Relaxed structures from a DFT study of S on N's site in BN (F-43m)

They can include metastable forms, forms that only their symmetry keeps from distorting, and reference structures, such as a clean host or a free molecule. Many lattices were held, and may come from another functional.

A supercell with the defect (32 B, 31 N and 1 S atoms, charge +1), relaxed in r2SCAN:
64
Lattice="0 7.2267 0 -7.2267 0 0 0 0 7.2267" pbc="T T T"
S -6.323 0.903 0.903
N -2.71 0.903 0.903
N -4.487 2.739 0.897
N -0.933 2.739 0.91
N -6.323 4.517 0.903
N -2.71 4.517 0.903
N -4.487 6.294 0.91
N -0.933 6.294 0.897
B -3.599 1.81 1.81
B -5.417 3.628 1.81
B -1.825 3.632 1.811
B -3.595 5.401 1.811
B -0.003 5.405 1.81
B -1.821 7.224 1.81
B -0.124 1.93 1.93
B -5.296 7.103 1.93
N -4.487 0.897 2.739
N -0.933 0.909 2.739
N -6.329 2.739 2.739
N -2.713 2.713 2.714
N -4.513 4.513 2.714
N -0.907 4.52 2.714
N -6.317 6.294 2.739
N -2.707 6.32 2.714
B -5.417 1.81 3.628
B -1.825 1.811 3.632
B -3.612 3.614 3.615
B -0.004 3.632 3.632
B -5.416 5.401 3.632
B -1.808 5.419 3.615
B -3.595 7.223 3.632
B -0.003 7.224 3.628
N -6.323 0.903 4.517
N -2.71 0.903 4.517
N -4.513 2.713 4.514
N -0.907 2.713 4.52
N -6.323 4.517 4.517
N -2.71 4.517 4.517
N -4.513 6.32 4.52
N -0.907 6.32 4.514
B -3.595 1.811 5.401
B -0.003 1.81 5.406
B -5.416 3.632 5.401
B -1.808 3.614 5.419
B -3.612 5.419 5.419
B -0.004 5.401 5.401
B -5.417 7.224 5.406
B -1.825 7.223 5.401
N -4.487 0.909 6.294
N -0.933 0.897 6.294
N -6.317 2.739 6.294
N -2.707 2.713 6.32
N -4.513 4.52 6.32
N -0.907 4.513 6.32
N -6.329 6.294 6.294
N -2.713 6.32 6.32
B -5.296 1.93 7.103
B -0.124 7.103 7.103
B -1.821 1.81 7.224
B -3.595 3.632 7.223
B -0.003 3.628 7.224
B -5.417 5.405 7.224
B -1.825 5.401 7.223
B -3.599 7.224 7.224

A supercell with the defect (108 B, 107 N and 1 S atoms, charge +1), relaxed in r2SCAN:
216
Lattice="0 10.84 0 -10.84 0 0 0 0 10.84" pbc="T T T"
S -9.937 0.903 0.903
N -6.319 0.903 0.903
N -2.715 0.903 0.903
N -8.097 2.743 0.896
N -4.517 2.712 0.903
N -0.937 2.743 0.911
N -9.937 4.521 0.903
N -6.313 4.527 0.903
N -2.721 4.527 0.904
N -8.128 6.323 0.903
N -4.517 6.323 0.903
N -0.906 6.323 0.903
N -9.937 8.125 0.903
N -6.313 8.119 0.904
N -2.721 8.119 0.903
N -8.097 9.903 0.911
N -4.517 9.934 0.903
N -0.937 9.903 0.896
B -7.204 1.809 1.809
B -3.62 1.811 1.81
B -9.031 3.636 1.809
B -5.415 3.619 1.808
B -1.835 3.642 1.814
B -7.221 5.425 1.808
B -3.619 5.426 1.808
B -0.004 5.426 1.81
B -9.029 7.221 1.81
B -5.414 7.221 1.808
B -1.812 7.222 1.808
B -7.198 9.005 1.814
B -3.618 9.028 1.808
B -0.002 9.011 1.809
B -5.414 10.836 1.81
B -1.829 10.838 1.809
B -0.127 1.934 1.934
B -8.906 10.713 1.934
N -8.097 0.896 2.743
N -4.517 0.903 2.712
N -0.937 0.911 2.743
N -9.944 2.743 2.743
N -6.32 2.711 2.712
N -2.72 2.716 2.717
N -8.129 4.52 2.712
N -4.518 4.519 2.712
N -0.91 4.527 2.717
N -9.937 6.323 2.712
N -6.321 6.322 2.712
N -2.713 6.325 2.712
N -8.124 8.12 2.717
N -4.515 8.127 2.712
N -0.905 8.127 2.712
N -9.929 9.903 2.743
N -6.313 9.93 2.717
N -2.713 9.935 2.712
B -9.031 1.809 3.636
B -5.415 1.808 3.619
B -1.835 1.814 3.642
B -7.224 3.616 3.616
B -3.62 3.619 3.619
B -0.007 3.642 3.642
B -9.032 5.425 3.619
B -5.419 5.421 3.616
B -1.812 5.426 3.619
B -7.221 7.22 3.619
B -3.614 7.226 3.616
B -0.001 7.222 3.619
B -9.026 9.005 3.642
B -5.414 9.028 3.619
B -1.809 9.031 3.616
B -7.198 10.833 3.642
B -3.618 10.839 3.619
B -0.002 10.838 3.636
N -9.937 0.903 4.522
N -6.313 0.902 4.528
N -2.721 0.904 4.528
N -8.129 2.711 4.52
N -4.518 2.712 4.519
N -0.91 2.716 4.527
N -9.938 4.527 4.528
N -6.323 4.517 4.517
N -2.713 4.52 4.52
N -8.128 6.322 4.519
N -4.517 6.323 4.518
N -0.906 6.325 4.519
N -9.936 8.119 4.528
N -6.32 8.127 4.52
N -2.71 8.13 4.517
N -8.124 9.93 4.527
N -4.515 9.934 4.519
N -0.905 9.935 4.52
B -7.221 1.808 5.425
B -3.619 1.809 5.426
B -0.004 1.811 5.426
B -9.032 3.619 5.425
B -5.419 3.616 5.421
B -1.812 3.619 5.426
B -7.224 5.421 5.421
B -3.615 5.422 5.422
B -0.002 5.426 5.426
B -9.031 7.221 5.426
B -5.418 7.225 5.422
B -1.809 7.226 5.421
B -7.221 9.028 5.426
B -3.614 9.031 5.421
B -0.001 9.028 5.425
B -9.029 10.836 5.426
B -5.414 10.838 5.426
B -1.812 10.839 5.425
N -8.128 0.903 6.323
N -4.517 0.903 6.323
N -0.906 0.903 6.323
N -9.937 2.712 6.323
N -6.321 2.712 6.322
N -2.713 2.712 6.325
N -8.128 4.519 6.322
N -4.517 4.518 6.323
N -0.906 4.519 6.325
N -9.937 6.323 6.323
N -6.322 6.323 6.323
N -2.711 6.323 6.323
N -8.128 8.127 6.325
N -4.517 8.129 6.323
N -0.906 8.127 6.322
N -9.937 9.934 6.323
N -6.321 9.934 6.325
N -2.713 9.934 6.322
B -9.029 1.811 7.22
B -5.414 1.809 7.221
B -1.812 1.808 7.222
B -7.221 3.619 7.22
B -3.614 3.616 7.226
B -0.001 3.619 7.222
B -9.031 5.426 7.221
B -5.418 5.422 7.225
B -1.809 5.421 7.226
B -7.224 7.226 7.226
B -3.615 7.225 7.225
B -0.002 7.221 7.221
B -9.032 9.028 7.222
B -5.419 9.031 7.226
B -1.812 9.028 7.22
B -7.221 10.839 7.222
B -3.619 10.838 7.221
B -0.004 10.836 7.22
N -9.937 0.903 8.125
N -6.313 0.904 8.119
N -2.721 0.902 8.119
N -8.124 2.716 8.12
N -4.515 2.712 8.127
N -0.905 2.711 8.127
N -9.936 4.527 8.119
N -6.32 4.52 8.127
N -2.71 4.517 8.13
N -8.128 6.325 8.127
N -4.517 6.323 8.129
N -0.906 6.322 8.127
N -9.938 8.119 8.119
N -6.323 8.13 8.13
N -2.713 8.127 8.127
N -8.129 9.935 8.127
N -4.518 9.934 8.127
N -0.91 9.93 8.12
B -7.198 1.814 9.004
B -3.618 1.808 9.028
B -0.002 1.809 9.011
B -9.026 3.642 9.004
B -5.414 3.619 9.027
B -1.809 3.616 9.031
B -7.221 5.427 9.027
B -3.614 5.421 9.031
B -0.001 5.425 9.028
B -9.032 7.222 9.028
B -5.419 7.226 9.031
B -1.812 7.22 9.027
B -7.224 9.031 9.031
B -3.62 9.028 9.027
B -0.007 9.005 9.004
B -9.031 10.838 9.011
B -5.415 10.839 9.028
B -1.835 10.833 9.004
N -8.097 0.911 9.904
N -4.517 0.903 9.935
N -0.937 0.896 9.904
N -9.929 2.743 9.904
N -6.313 2.716 9.93
N -2.713 2.711 9.935
N -8.124 4.527 9.93
N -4.515 4.519 9.935
N -0.905 4.52 9.935
N -9.937 6.323 9.935
N -6.321 6.325 9.935
N -2.713 6.322 9.935
N -8.129 8.127 9.935
N -4.518 8.127 9.935
N -0.91 8.12 9.93
N -9.944 9.903 9.904
N -6.32 9.935 9.935
N -2.72 9.93 9.93
B -8.906 1.934 10.712
B -0.127 10.713 10.713
B -5.414 1.811 10.836
B -1.829 1.809 10.838
B -7.198 3.642 10.833
B -3.618 3.619 10.839
B -0.002 3.636 10.837
B -9.029 5.426 10.836
B -5.414 5.426 10.838
B -1.812 5.425 10.839
B -7.221 7.222 10.839
B -3.619 7.221 10.838
B -0.004 7.221 10.836
B -9.031 9.011 10.838
B -5.415 9.028 10.839
B -1.835 9.005 10.833
B -7.204 10.838 10.837
B -3.62 10.836 10.836

A supercell with the defect (32 B, 31 N and 1 S atoms, charge +1), relaxed in HSE06 with r2SCAN's correction to the forces for the k-mesh:
64
Lattice="0 7.1949 0 -7.1949 0 0 0 0 7.1949" pbc="T T T"
S -6.296 0.898 0.9
N -2.699 0.898 0.9
N -4.469 2.726 0.895
N -0.93 2.726 0.906
N -6.296 4.496 0.9
N -2.699 4.496 0.9
N -4.469 6.265 0.906
N -0.93 6.265 0.895
B -3.583 1.803 1.801
B -5.392 3.612 1.801
B -1.816 3.617 1.802
B -3.578 5.378 1.802
B -0.002 5.383 1.801
B -1.812 7.193 1.801
B -0.123 1.924 1.922
B -5.271 7.072 1.922
N -4.469 0.893 2.728
N -0.93 0.904 2.728
N -6.302 2.726 2.728
N -2.702 2.701 2.702
N -4.494 4.493 2.702
N -0.904 4.499 2.702
N -6.291 6.265 2.728
N -2.696 6.291 2.702
B -5.392 1.803 3.61
B -1.816 1.804 3.615
B -3.595 3.6 3.598
B -0.003 3.617 3.615
B -5.391 5.378 3.615
B -1.799 5.396 3.598
B -3.578 7.192 3.615
B -0.002 7.193 3.61
N -6.296 0.898 4.498
N -2.699 0.898 4.498
N -4.494 2.701 4.495
N -0.904 2.701 4.501
N -6.296 4.496 4.498
N -2.699 4.496 4.498
N -4.494 6.291 4.501
N -0.904 6.291 4.495
B -3.578 1.804 5.377
B -0.002 1.803 5.381
B -5.391 3.617 5.377
B -1.799 3.6 5.394
B -3.595 5.396 5.394
B -0.003 5.378 5.377
B -5.392 7.193 5.381
B -1.816 7.192 5.377
N -4.469 0.904 6.267
N -0.93 0.893 6.267
N -6.291 2.726 6.267
N -2.696 2.701 6.293
N -4.494 4.499 6.293
N -0.904 4.493 6.293
N -6.302 6.265 6.267
N -2.702 6.291 6.293
B -5.271 1.924 7.07
B -0.123 7.072 7.07
B -1.812 1.803 7.191
B -3.578 3.617 7.19
B -0.002 3.612 7.191
B -5.392 5.383 7.191
B -1.816 5.378 7.19
B -3.583 7.193 7.191

A supercell with the defect (32 B, 31 N and 1 S atoms, charge +1), relaxed in PBEsol with r2SCAN's correction to the forces for the k-mesh:
64
Lattice="0 7.2134 0 -7.2134 0 0 0 0 7.2134" pbc="T T T"
S -6.312 0.901 0.903
N -2.706 0.901 0.903
N -4.48 2.733 0.898
N -0.932 2.733 0.908
N -6.313 4.507 0.903
N -2.706 4.507 0.903
N -4.48 6.281 0.908
N -0.932 6.281 0.898
B -3.592 1.807 1.805
B -5.406 3.621 1.805
B -1.821 3.626 1.807
B -3.587 5.392 1.807
B -0.002 5.397 1.805
B -1.816 7.211 1.805
B -0.124 1.929 1.927
B -5.284 7.089 1.928
N -4.48 0.896 2.736
N -0.932 0.905 2.736
N -6.318 2.733 2.736
N -2.709 2.707 2.709
N -4.506 4.504 2.709
N -0.906 4.51 2.71
N -6.308 6.281 2.736
N -2.703 6.307 2.71
B -5.406 1.807 3.619
B -1.821 1.809 3.624
B -3.604 3.609 3.607
B -0.003 3.626 3.624
B -5.405 5.392 3.624
B -1.804 5.41 3.607
B -3.587 7.21 3.624
B -0.002 7.211 3.619
N -6.313 0.901 4.509
N -2.706 0.901 4.509
N -4.506 2.707 4.506
N -0.906 2.707 4.512
N -6.313 4.507 4.509
N -2.706 4.507 4.509
N -4.506 6.307 4.512
N -0.906 6.307 4.507
B -3.587 1.809 5.39
B -0.002 1.807 5.395
B -5.405 3.627 5.39
B -1.804 3.609 5.408
B -3.604 5.41 5.408
B -0.003 5.392 5.39
B -5.406 7.211 5.395
B -1.821 7.21 5.39
N -4.48 0.905 6.283
N -0.932 0.896 6.283
N -6.308 2.734 6.283
N -2.703 2.707 6.309
N -4.506 4.51 6.309
N -0.906 4.504 6.309
N -6.318 6.281 6.283
N -2.709 6.307 6.309
B -5.283 1.93 7.087
B -0.124 7.089 7.087
B -1.816 1.807 7.209
B -3.587 3.627 7.208
B -0.002 3.621 7.209
B -5.406 5.397 7.209
B -1.821 5.392 7.208
B -3.592 7.211 7.209
